Relaxed structures: Nb8Fe

In Nb8Fe, every Fe atom was replaced by Mn, Co or Ni. Each began in the structure of Nb8Fe, and the atoms and the lattice relaxed within its symmetry.

Nb8Mn (I4/mmm), relaxed in PBEsol (VASP):
{"group": "I4/mmm", "cell": {"a": 9.662, "c": 3.212}, "sites": [["Mn", "2a", 0, 0, 0], ["Nb", "8h", 0.1593, 0.1593, 0.5], ["Nb", "8i", 0, 0.3304, 0]]}

Nb8Ni (I4/mmm), relaxed in PBEsol (VASP):
{"group": "I4/mmm", "cell": {"a": 9.557, "c": 3.299}, "sites": [["Nb", "8h", 0.1624, 0.1624, 0.5], ["Nb", "8i", 0, 0.329, 0], ["Ni", "2a", 0, 0, 0]]}
